Computed properties of AgAuB4C4 (P2/m)

AgAuB4C4 was modelled from AgInB4C4 (P2/m; itself made from MgB2C2 by substitution) by replacing In by Au.

PBE: plane-wave DFT (VASP), gave the structure
PET-MAD-S 1.6: machine-learned potential, relaxed for itself

Computing times, on virtual CPUs of a shared server
Method | k-points | One run
PBE (VASP) | 7×12×4 | 3.9 min on 2 CPUs
PET-MAD-S 1.6 | n/a | under 1 s on 1 CPU
One run is the wall time to compute the 10-atom cell from scratch, at fixed geometry with those k-points, plus any analysis of its bands, orbitals and charges, which differs between methods.

The density of states is a broadened average over interpolated bands, and can be 20% or more from the value at the Fermi level itself. The formation energy's elemental references include diamond-cubic C.

Monoclinic, P2/m (No. 10), with a = 4.654 Å, b = 2.740 Å, c = 9.255 Å, β = 90.2°
B 2n (0.126, 1/2, 0.759), 2m (0.375, 0, 0.257)
C 2n (0.535, 1/2, 0.261), 2m (0.035, 0, 0.236)
Ag 1h (1/2, 1/2, 1/2)
Au 1a (0, 0, 0)

At 0 K, PET-MAD-S 1.6 finds almost no stiffness against one strain. In PBE it is unstable against its elements.

Method | Formation energy (eV/atom) | Volume per atom (Å³) | Density of states at E_F (states/eV per atom)
PBE | 0.256 | 11.80 | 0.25
PET-MAD-S 1.6 | 0.237 | 11.52 | n/a

It has no band gap in PBE, and the states at the Fermi level are mainly C p and B p.